Relaxed structures: CdTe

Biaxial strain was applied to CdTe in the (11-20) plane. Positive strain is tensile. The atoms and the rest of the lattice relaxed, so that the only stress is the imposed one.

CdTe (P63mc), relaxed in r2SCANh+SOC (our DFT code):
{"group": "P6_3mc", "cell": {"a": 4.623, "c": 7.582}, "sites": [["Cd", "2b", "1/3", "2/3", 0.9999], ["Te", "2b", "1/3", "2/3", 0.3744]]}

CdTe (P63mc), +1% biaxial strain in the (11-20) plane, relaxed in HSE06 (our DFT code):
{"group": "Cmc2_1", "cell": {"a": 4.594, "b": 8.112, "c": 7.674}, "sites": [["Cd", "4a", 0, 0.333, 0.4993], ["Te", "4a", 0, 0.3361, 0.1264]]}

CdTe (P63mc), +1% biaxial strain in the (11-20) plane, relaxed in r2SCAN (our DFT code):
{"group": "Cmc2_1", "cell": {"a": 4.587, "b": 8.103, "c": 7.671}, "sites": [["Cd", "4a", 0, 0.3328, 0.4991], ["Te", "4a", 0, 0.3364, 0.1266]]}

CdTe (P63mc), +1% biaxial strain in the (11-20) plane, relaxed in r2SCANh+SOC (our DFT code):
{"group": "Cmc2_1", "cell": {"a": 4.578, "b": 8.087, "c": 7.657}, "sites": [["Cd", "4a", 0, 0.3329, 0.4992], ["Te", "4a", 0, 0.3364, 0.1265]]}

CdTe (P63mc), +1% biaxial strain in the (11-20) plane, relaxed in PBEsol+D3(BJ) (SIESTA):
{"group": "Cmc2_1", "cell": {"a": 4.486, "b": 7.945, "c": 7.517}, "sites": [["Cd", "4a", 0, 0.3311, 0.4989], ["Te", "4a", 0, 0.3387, 0.1268]]}

CdTe (P63mc), +2% biaxial strain in the (11-20) plane, relaxed in HSE06 (our DFT code):
{"group": "Cmc2_1", "cell": {"a": 4.554, "b": 8.192, "c": 7.75}, "sites": [["Cd", "4a", 0, 0.3329, 0.4985], ["Te", "4a", 0, 0.3384, 0.1272]]}

CdTe (P63mc), +2% biaxial strain in the (11-20) plane, relaxed in r2SCAN (our DFT code):
{"group": "Cmc2_1", "cell": {"a": 4.546, "b": 8.183, "c": 7.747}, "sites": [["Cd", "4a", 0, 0.3327, 0.4983], ["Te", "4a", 0, 0.3389, 0.1274]]}

CdTe (P63mc), +2% biaxial strain in the (11-20) plane, relaxed in r2SCANh+SOC (our DFT code):
{"group": "Cmc2_1", "cell": {"a": 4.537, "b": 8.167, "c": 7.733}, "sites": [["Cd", "4a", 0, 0.3328, 0.4983], ["Te", "4a", 0, 0.3388, 0.1274]]}

CdTe (P63mc), +2% biaxial strain in the (11-20) plane, relaxed in PBEsol+D3(BJ) (SIESTA):
{"group": "Cmc2_1", "cell": {"a": 4.439, "b": 8.024, "c": 7.592}, "sites": [["Cd", "4a", 0, 0.3318, 0.4979], ["Te", "4a", 0, 0.3409, 0.1278]]}

CdTe (P63mc), +3% biaxial strain in the (11-20) plane, relaxed in HSE06 (our DFT code):
{"group": "Cmc2_1", "cell": {"a": 4.518, "b": 8.272, "c": 7.826}, "sites": [["Cd", "4a", 0, 0.333, 0.4979], ["Te", "4a", 0, 0.3404, 0.1278]]}

CdTe (P63mc), +3% biaxial strain in the (11-20) plane, relaxed in PBEsol (our DFT code):
{"group": "Cmc2_1", "cell": {"a": 4.458, "b": 8.177, "c": 7.74}, "sites": [["Cd", "4a", 0, 0.3329, 0.4975], ["Te", "4a", 0, 0.341, 0.1282]]}

CdTe (P63mc), +3% biaxial strain in the (11-20) plane, relaxed in r2SCAN (our DFT code):
{"group": "Cmc2_1", "cell": {"a": 4.508, "b": 8.263, "c": 7.823}, "sites": [["Cd", "4a", 0, 0.3328, 0.4977], ["Te", "4a", 0, 0.3409, 0.128]]}

CdTe (P63mc), +3% biaxial strain in the (11-20) plane, relaxed in LDA (Quantum ESPRESSO):
{"group": "Cmc2_1", "cell": {"a": 4.406, "b": 8.091, "c": 7.667}, "sites": [["Cd", "4a", 0, 0.3332, 0.4973], ["Te", "4a", 0, 0.3411, 0.1284]]}

CdTe (P63mc), +3% biaxial strain in the (11-20) plane, relaxed in r2SCANh+SOC (our DFT code):
{"group": "Cmc2_1", "cell": {"a": 4.499, "b": 8.247, "c": 7.809}, "sites": [["Cd", "4a", 0, 0.333, 0.4977], ["Te", "4a", 0, 0.3408, 0.128]]}

CdTe (P63mc), +3% biaxial strain in the (11-20) plane, relaxed in PBEsol+D3(BJ) (SIESTA):
{"group": "Cmc2_1", "cell": {"a": 4.394, "b": 8.102, "c": 7.666}, "sites": [["Cd", "4a", 0, 0.3312, 0.4969], ["Te", "4a", 0, 0.3441, 0.1288]]}

CdTe (P63mc), +3% biaxial strain in the (11-20) plane, other dimensions held, relaxed in HSE06 (our DFT code):
{"group": "Cmc2_1", "cell": {"a": 4.637, "b": 8.272, "c": 7.826}, "sites": [["Cd", "4a", 0, 0.3329, 0.4992], ["Te", "4a", 0, 0.3371, 0.1265]]}

CdTe (P63mc), +3% biaxial strain in the (11-20) plane, other dimensions held, relaxed in PBEsol (our DFT code):
{"group": "Cmc2_1", "cell": {"a": 4.583, "b": 8.177, "c": 7.74}, "sites": [["Cd", "4a", 0, 0.333, 0.499], ["Te", "4a", 0, 0.3373, 0.1267]]}

CdTe (P63mc), +3% biaxial strain in the (11-20) plane, other dimensions held, relaxed in r2SCAN (our DFT code):
{"group": "Cmc2_1", "cell": {"a": 4.632, "b": 8.263, "c": 7.823}, "sites": [["Cd", "4a", 0, 0.3328, 0.499], ["Te", "4a", 0, 0.3373, 0.1267]]}

CdTe (P63mc), +3% biaxial strain in the (11-20) plane, other dimensions held, relaxed in r2SCANh+SOC (our DFT code):
{"group": "Cmc2_1", "cell": {"a": 4.623, "b": 8.247, "c": 7.809}, "sites": [["Cd", "4a", 0, 0.3329, 0.499], ["Te", "4a", 0, 0.3372, 0.1267]]}

CdTe (P63mc), +3% biaxial strain in the (11-20) plane, other dimensions held, relaxed in PBEsol+D3(BJ) (SIESTA):
{"group": "Cmc2_1", "cell": {"a": 4.542, "b": 8.102, "c": 7.666}, "sites": [["Cd", "4a", 0, 0.3322, 0.4989], ["Te", "4a", 0, 0.3383, 0.1268]]}
